Relaxed structures: Co3Ir2Si5

A uniaxial stress strained Co3Ir2Si5 along [100]. Positive strain is tensile. Indices refer to the conventional cell of the ordered crystal (C2/m). On the tetragonal axes of the simpler crystal in which Co and Ir aren't told apart, [100] is of the type <332>. The atoms and the rest of the lattice relaxed, so that the only stress is the imposed one.

Co3Ir2Si5 (C2/m), -1.6% uniaxial strain along [100], relaxed in r2SCAN (VASP):
{"group": "C2/m", "cell": {"a": 12.838, "b": 3.643, "c": 5.338, "beta": 108.0}, "sites": [["Co", "2b", 0, 0.5, 0], ["Co", "4i", 0.1812, 0.5, 0.528], ["Ir", "4i", 0.1091, 0, 0.8195], ["Si", "2d", 0, 0.5, 0.5], ["Si", "4i", 0.101, 0, 0.2864], ["Si", "4i", 0.2004, 0.5, 0.1177]]}

Co3Ir2Si5 (C2/m), -1.6% uniaxial strain along [100], relaxed in PBEsol (VASP):
{"group": "C2/m", "cell": {"a": 12.88, "b": 3.651, "c": 5.312, "beta": 108.97}, "sites": [["Co", "2b", 0, 0.5, 0], ["Co", "4i", 0.1823, 0.5, 0.5317], ["Ir", "4i", 0.1085, 0, 0.8163], ["Si", "2d", 0, 0.5, 0.5], ["Si", "4i", 0.1017, 0, 0.2859], ["Si", "4i", 0.2009, 0.5, 0.1189]]}

Co3Ir2Si5 (C2/m), -0.8% uniaxial strain along [100], relaxed in r2SCAN (VASP):
{"group": "C2/m", "cell": {"a": 12.941, "b": 3.626, "c": 5.339, "beta": 108.32}, "sites": [["Co", "2b", 0, 0.5, 0], ["Co", "4i", 0.1808, 0.5, 0.5275], ["Ir", "4i", 0.1093, 0, 0.8196], ["Si", "2d", 0, 0.5, 0.5], ["Si", "4i", 0.1005, 0, 0.2847], ["Si", "4i", 0.2013, 0.5, 0.1194]]}

Co3Ir2Si5 (C2/m), -0.8% uniaxial strain along [100], relaxed in PBEsol (VASP):
{"group": "C2/m", "cell": {"a": 12.985, "b": 3.635, "c": 5.312, "beta": 109.26}, "sites": [["Co", "2b", 0, 0.5, 0], ["Co", "4i", 0.182, 0.5, 0.5312], ["Ir", "4i", 0.1087, 0, 0.8168], ["Si", "2d", 0, 0.5, 0.5], ["Si", "4i", 0.1012, 0, 0.2844], ["Si", "4i", 0.2018, 0.5, 0.1207]]}

Co3Ir2Si5 (C2/m), +0.8% uniaxial strain along [100], relaxed in r2SCAN (VASP):
{"group": "C2/m", "cell": {"a": 13.16, "b": 3.596, "c": 5.328, "beta": 108.78}, "sites": [["Co", "2b", 0, 0.5, 0], ["Co", "4i", 0.1802, 0.5, 0.5263], ["Ir", "4i", 0.1098, 0, 0.82], ["Si", "2d", 0, 0.5, 0.5], ["Si", "4i", 0.0997, 0, 0.2817], ["Si", "4i", 0.203, 0.5, 0.122]]}

Co3Ir2Si5 (C2/m), +0.8% uniaxial strain along [100], relaxed in PBEsol (VASP):
{"group": "C2/m", "cell": {"a": 13.205, "b": 3.604, "c": 5.301, "beta": 109.63}, "sites": [["Co", "2b", 0, 0.5, 0], ["Co", "4i", 0.1813, 0.5, 0.5302], ["Ir", "4i", 0.1094, 0, 0.8177], ["Si", "2d", 0, 0.5, 0.5], ["Si", "4i", 0.1002, 0, 0.2817], ["Si", "4i", 0.2036, 0.5, 0.1233]]}

Co3Ir2Si5 (C2/m), +1.6% uniaxial strain along [100], relaxed in r2SCAN (VASP):
{"group": "C2/m", "cell": {"a": 13.265, "b": 3.584, "c": 5.319, "beta": 108.92}, "sites": [["Co", "2b", 0, 0.5, 0], ["Co", "4i", 0.1799, 0.5, 0.5257], ["Ir", "4i", 0.1101, 0, 0.8202], ["Si", "2d", 0, 0.5, 0.5], ["Si", "4i", 0.0993, 0, 0.2806], ["Si", "4i", 0.2038, 0.5, 0.1228]]}

Co3Ir2Si5 (C2/m), +1.6% uniaxial strain along [100], relaxed in PBEsol (VASP):
{"group": "C2/m", "cell": {"a": 13.309, "b": 3.59, "c": 5.293, "beta": 109.75}, "sites": [["Co", "2b", 0, 0.5, 0], ["Co", "4i", 0.1811, 0.5, 0.5299], ["Ir", "4i", 0.1097, 0, 0.8181], ["Si", "2d", 0, 0.5, 0.5], ["Si", "4i", 0.0999, 0, 0.2807], ["Si", "4i", 0.2044, 0.5, 0.1243]]}

Co3Ir2Si5 (C2/m), +1.6% uniaxial strain along [100], other dimensions held, relaxed in r2SCAN (VASP):
{"group": "C2/m", "cell": {"a": 13.265, "b": 3.611, "c": 5.344, "beta": 108.85}, "sites": [["Co", "2b", 0, 0.5, 0], ["Co", "4i", 0.1785, 0.5, 0.5217], ["Ir", "4i", 0.1104, 0, 0.8211], ["Si", "2d", 0, 0.5, 0.5], ["Si", "4i", 0.0991, 0, 0.2791], ["Si", "4i", 0.2034, 0.5, 0.1209]]}

Co3Ir2Si5 (C2/m), +1.6% uniaxial strain along [100], other dimensions held, relaxed in PBEsol (VASP):
{"group": "C2/m", "cell": {"a": 13.309, "b": 3.618, "c": 5.317, "beta": 109.76}, "sites": [["Co", "2b", 0, 0.5, 0], ["Co", "4i", 0.18, 0.5, 0.5267], ["Ir", "4i", 0.1098, 0, 0.8184], ["Si", "2d", 0, 0.5, 0.5], ["Si", "4i", 0.0999, 0, 0.2795], ["Si", "4i", 0.204, 0.5, 0.1228]]}
